Crystal record: Pb4S3Se (Pm)

This crystal was modelled from Cd4S3Se (Pm; itself made from CdS by substitution) by replacing Cd by Zn, then replacing Zn by Pb.

Method
The geometry is from PBEsol (VASP, 450 eV cutoff) under symmetry constraints. Single-point runs followed with the hybrid B3LYP (PySCF), GLLB-SC (GPAW) and PBE (Quantum ESPRESSO).

Computing times, on virtual CPUs of a shared server
Method | k-points | One run
PBEsol (VASP) | 4×6×4 | not given
PBE (Quantum ESPRESSO) | 4×6×4 | 2.8 min on 4 CPUs
GLLB-SC (GPAW) | 4×6×4 | not given
B3LYP (PySCF) | 2×4×2 | not given
One run is the wall time to compute the 8-atom cell from scratch, at fixed geometry with those k-points, plus any analysis of its bands, orbitals and charges, which differs between methods.

The cell's proportions changed by 73% as it relaxed. The relaxed crystal lies within 0.1 Å of the higher symmetry P4mm. In a test of crystals so near a higher symmetry, about one in twenty had stopped over 1 meV per atom short of its minimum. Spin-orbit coupling is left out of the properties listed below, though the crystal holds Pb. The formation energy's elemental references include the S8 molecule.

Properties
Property | Method and value
Band gap (eV) | PBEsol gives 0.17, B3LYP gives 1.37, GLLB-SC gives 0.83, PBE gives 0.27
Formation energy (eV/atom) | PBEsol gives −0.533
Volume per atom (Å³) | PBEsol gives 26.47
Harmonic-mean electron mass (m_e) | GLLB-SC gives 0.199
Harmonic-mean hole mass (m_e) | GLLB-SC gives 0.14
Highest TO phonon at Γ (cm⁻¹) | PBEsol gives 115

The PBEsol gap is so narrow that the bands may be crossed or inverted.

Stability
The polar vibrations of monochalcogenides of Ge, Sn or Pb are sensitive to the pseudopotential, the basis and, with a narrow gap or none, the k-mesh. Under one functional, two programs can differ on them by tens of cm⁻¹, and even on whether the cell is stable, so a difference between methods needn't come from the functional. At 0 K, PBEsol finds no imaginary vibration at the zone centre. The machine-learned potential PET-OMAD-S relaxes the crystal into a higher symmetry, or very nearly so.

Structure
The crystal is monoclinic (Pm). Its primitive cell in POSCAR format:
Pb4S3Se
1.0
5.9712 0 -0.0005
0 5.9445 0
-0.0005 0 5.9655
S Se Pb
3 1 4
Direct
0.935 0.5 0.2504
0.434 0 0.2498
0.9347 0 0.7509
0.4339 0.5 0.7507
0.444 0.5 0.2501
0.9443 0 0.2489
0.4437 0 0.7495
0.9384 0.5 0.7496